Relaxed structures: LiTaO3

In LiTaO3, one Li atom in 8 was replaced by Al, Ge or Se. All runs used one cell of 40 atoms, in which the atoms and the lattice relaxed.

Al substituting for Li in LiTaO3 (R3c), 1 in 8, spin-polarized, relaxed in r2SCAN:
{"group": "R3", "cell": {"a": 10.251, "c": 13.901}, "sites": [["Al", "3a", 0, 0, 0.0187], ["Li", "3a", 0, 0, 0.5069], ["Li", "9b", 0.1639, 0.3344, 0.8235], ["Li", "9b", 0.1672, 0.3413, 0.3334], ["O", "9b", 0.0001, 0.1912, 0.4599], ["O", "9b", 0.0051, 0.6884, 0.4594], ["O", "9b", 0.009, 0.3161, 0.9568], ["O", "9b", 0.0151, 0.1516, 0.1166], ["O", "9b", 0.0227, 0.8568, 0.6236], ["O", "9b", 0.1667, 0.1653, 0.9624], ["O", "9b", 0.1714, 0.0232, 0.7886], ["O", "9b", 0.1717, 0.1527, 0.2908], ["Ta", "3a", 0, 0, 0.221], ["Ta", "3a", 0, 0, 0.7142], ["Ta", "9b", 0.1651, 0.3359, 0.5484], ["Ta", "9b", 0.1664, 0.8277, 0.0486]]}

Al substituting for Li in LiTaO3 (R3c), 1 in 8, spin-polarized, relaxed in PBEsol:
{"group": "R3", "cell": {"a": 10.258, "c": 13.882}, "sites": [["Al", "3a", 0, 0, 0.0185], ["Li", "3a", 0, 0, 0.5068], ["Li", "9b", 0.1635, 0.3339, 0.8233], ["Li", "9b", 0.1669, 0.3414, 0.3332], ["O", "9b", 0.005, 0.6891, 0.4597], ["O", "9b", 0.009, 0.315, 0.9571], ["O", "9b", 0.0155, 0.1519, 0.117], ["O", "9b", 0.0232, 0.8574, 0.6238], ["O", "9b", 0.141, 0.474, 0.1269], ["O", "9b", 0.1673, 0.1657, 0.9626], ["O", "9b", 0.1713, 0.0239, 0.7888], ["O", "9b", 0.1715, 0.152, 0.2909], ["Ta", "3a", 0, 0, 0.2204], ["Ta", "3a", 0, 0, 0.7138], ["Ta", "9b", 0.1651, 0.3357, 0.5479], ["Ta", "9b", 0.1659, 0.8278, 0.048]]}

Al substituting for Li in LiTaO3 (R3c), 1 in 8, spin-polarized, relaxed in r2SCAN+D3(BJ):
{"group": "R3", "cell": {"a": 10.208, "c": 13.862}, "sites": [["Al", "3a", 0, 0, 0.0186], ["Li", "3a", 0, 0, 0.5074], ["Li", "9b", 0.1638, 0.3345, 0.8249], ["Li", "9b", 0.1671, 0.3411, 0.334], ["O", "9b", 0.0004, 0.1899, 0.4596], ["O", "9b", 0.0052, 0.6874, 0.4592], ["O", "9b", 0.0091, 0.3172, 0.9566], ["O", "9b", 0.0142, 0.1516, 0.1163], ["O", "9b", 0.0212, 0.8557, 0.6235], ["O", "9b", 0.1662, 0.1653, 0.962], ["O", "9b", 0.1717, 0.0222, 0.7886], ["O", "9b", 0.1721, 0.154, 0.2903], ["Ta", "3a", 0, 0, 0.2208], ["Ta", "3a", 0, 0, 0.7145], ["Ta", "9b", 0.1651, 0.3355, 0.5484], ["Ta", "9b", 0.1665, 0.8276, 0.0485]]}

Ge substituting for Li in LiTaO3 (R3c), 1 in 8, relaxed in r2SCAN (doubtful):
{"group": "R3", "cell": {"a": 10.463, "c": 13.778}, "sites": [["Ge", "3a", 0, 0, 0.9937], ["Li", "3a", 0, 0, 0.5078], ["Li", "9b", 0.0036, 0.5062, 0.496], ["Li", "9b", 0.1668, 0.8282, 0.3319], ["O", "9b", 0.0028, 0.1869, 0.4584], ["O", "9b", 0.0045, 0.313, 0.9581], ["O", "9b", 0.0046, 0.7946, 0.9571], ["O", "9b", 0.005, 0.6988, 0.4573], ["O", "9b", 0.0234, 0.8629, 0.6275], ["O", "9b", 0.0243, 0.1613, 0.1172], ["O", "9b", 0.167, 0.1434, 0.288], ["O", "9b", 0.1711, 0.0274, 0.7955], ["Ta", "3a", 0, 0, 0.2165], ["Ta", "3a", 0, 0, 0.7208], ["Ta", "9b", 0.0074, 0.5006, 0.2165], ["Ta", "9b", 0.1696, 0.8279, 0.049]]}

Ge substituting for Li in LiTaO3 (R3c), 1 in 8, relaxed in PBEsol:
{"group": "R3", "cell": {"a": 10.46, "c": 13.75}, "sites": [["Ge", "3a", 0, 0, 0.9914], ["Li", "3a", 0, 0, 0.5073], ["Li", "9b", 0.0027, 0.5057, 0.4954], ["Li", "9b", 0.166, 0.8282, 0.3311], ["O", "9b", 0.0028, 0.1871, 0.4588], ["O", "9b", 0.0042, 0.3126, 0.9587], ["O", "9b", 0.0045, 0.7956, 0.9574], ["O", "9b", 0.005, 0.6991, 0.4576], ["O", "9b", 0.0239, 0.863, 0.6281], ["O", "9b", 0.0246, 0.162, 0.118], ["O", "9b", 0.1674, 0.1428, 0.2881], ["O", "9b", 0.1707, 0.0274, 0.7964], ["Ta", "3a", 0, 0, 0.2152], ["Ta", "3a", 0, 0, 0.7207], ["Ta", "9b", 0.0074, 0.5006, 0.216], ["Ta", "9b", 0.1698, 0.8284, 0.0485]]}

Ge substituting for Li in LiTaO3 (R3c), 1 in 8, relaxed in r2SCAN+D3(BJ):
{"group": "R3", "cell": {"a": 10.418, "c": 13.736}, "sites": [["Ge", "3a", 0, 0, 0.9921], ["Li", "3a", 0, 0, 0.5082], ["Li", "9b", 0.0026, 0.5056, 0.4961], ["Li", "9b", 0.1663, 0.8284, 0.3318], ["O", "9b", 0.0032, 0.1854, 0.4583], ["O", "9b", 0.0046, 0.3145, 0.9582], ["O", "9b", 0.0048, 0.7956, 0.9571], ["O", "9b", 0.005, 0.6976, 0.4574], ["O", "9b", 0.0219, 0.8617, 0.6276], ["O", "9b", 0.023, 0.1617, 0.1174], ["O", "9b", 0.1671, 0.1446, 0.2879], ["O", "9b", 0.1711, 0.0261, 0.7959], ["Ta", "3a", 0, 0, 0.2161], ["Ta", "3a", 0, 0, 0.721], ["Ta", "9b", 0.0077, 0.5008, 0.2164], ["Ta", "9b", 0.1699, 0.828, 0.0491]]}

Se substituting for Li in LiTaO3 (R3c), 1 in 8, spin-polarized, relaxed in r2SCAN (doubtful):
{"group": "R3", "cell": {"a": 10.481, "c": 13.696}, "sites": [["Li", "3a", 0, 0, 0.5133], ["Li", "9b", 0.1664, 0.828, 0.3357], ["Li", "9b", 0.1684, 0.8298, 0.8351], ["O", "9b", 0.0026, 0.183, 0.4578], ["O", "9b", 0.0029, 0.3082, 0.957], ["O", "9b", 0.0051, 0.6971, 0.4553], ["O", "9b", 0.0071, 0.7951, 0.9517], ["O", "9b", 0.0236, 0.8656, 0.6275], ["O", "9b", 0.0281, 0.1715, 0.1272], ["O", "9b", 0.1693, 0.141, 0.2892], ["O", "9b", 0.1779, 0.4805, 0.4507], ["Se", "3a", 0, 0, 0.9462], ["Ta", "3a", 0, 0, 0.2175], ["Ta", "3a", 0, 0, 0.7385], ["Ta", "9b", 0.0156, 0.505, 0.2192], ["Ta", "9b", 0.1684, 0.3371, 0.0539]]}

Se substituting for Li in LiTaO3 (R3c), 1 in 8, spin-polarized, relaxed in PBEsol:
{"group": "R3", "cell": {"a": 10.471, "c": 13.65}, "sites": [["Li", "3a", 0, 0, 0.5143], ["Li", "9b", 0.1665, 0.8282, 0.335], ["Li", "9b", 0.1686, 0.83, 0.834], ["O", "9b", 0.0025, 0.1827, 0.4583], ["O", "9b", 0.0033, 0.3087, 0.9575], ["O", "9b", 0.0054, 0.6971, 0.4557], ["O", "9b", 0.0074, 0.7976, 0.9518], ["O", "9b", 0.0245, 0.8661, 0.6289], ["O", "9b", 0.0281, 0.1709, 0.127], ["O", "9b", 0.1696, 0.1412, 0.2892], ["O", "9b", 0.1773, 0.48, 0.4514], ["Se", "3a", 0, 0, 0.946], ["Ta", "3a", 0, 0, 0.2158], ["Ta", "3a", 0, 0, 0.7388], ["Ta", "9b", 0.0152, 0.5048, 0.2188], ["Ta", "9b", 0.1688, 0.338, 0.053]]}

Se substituting for Li in LiTaO3 (R3c), 1 in 8, spin-polarized, relaxed in r2SCAN+D3(BJ):
{"group": "R3", "cell": {"a": 10.434, "c": 13.65}, "sites": [["Li", "3a", 0, 0, 0.5141], ["Li", "9b", 0.1662, 0.8282, 0.3355], ["Li", "9b", 0.168, 0.8297, 0.8347], ["O", "9b", 0.0027, 0.1812, 0.4578], ["O", "9b", 0.0034, 0.31, 0.9571], ["O", "9b", 0.0055, 0.696, 0.4553], ["O", "9b", 0.0073, 0.7955, 0.9518], ["O", "9b", 0.0224, 0.8647, 0.628], ["O", "9b", 0.0267, 0.1714, 0.127], ["O", "9b", 0.1691, 0.1426, 0.2892], ["O", "9b", 0.1762, 0.4801, 0.451], ["Se", "3a", 0, 0, 0.9464], ["Ta", "3a", 0, 0, 0.2171], ["Ta", "3a", 0, 0, 0.7388], ["Ta", "9b", 0.0159, 0.505, 0.2192], ["Ta", "9b", 0.1687, 0.3376, 0.0538]]}

Se substituting for Li in LiTaO3 (R3c), 1 in 8, spin-polarized, relaxed in HSE06:
{"group": "R3", "cell": {"a": 10.475, "c": 13.69}, "sites": [["Li", "3a", 0, 0, 0.5124], ["Li", "9b", 0.1663, 0.8275, 0.3359], ["Li", "9b", 0.169, 0.8303, 0.8357], ["O", "9b", 0.0025, 0.3065, 0.9571], ["O", "9b", 0.0026, 0.1846, 0.4579], ["O", "9b", 0.0048, 0.6976, 0.4553], ["O", "9b", 0.0073, 0.796, 0.9515], ["O", "9b", 0.0245, 0.8663, 0.6271], ["O", "9b", 0.029, 0.1716, 0.1277], ["O", "9b", 0.1696, 0.1397, 0.2895], ["O", "9b", 0.1797, 0.4811, 0.4506], ["Se", "3a", 0, 0, 0.9468], ["Ta", "3a", 0, 0, 0.2176], ["Ta", "3a", 0, 0, 0.7372], ["Ta", "9b", 0.0149, 0.505, 0.2189], ["Ta", "9b", 0.168, 0.3367, 0.0537]]}
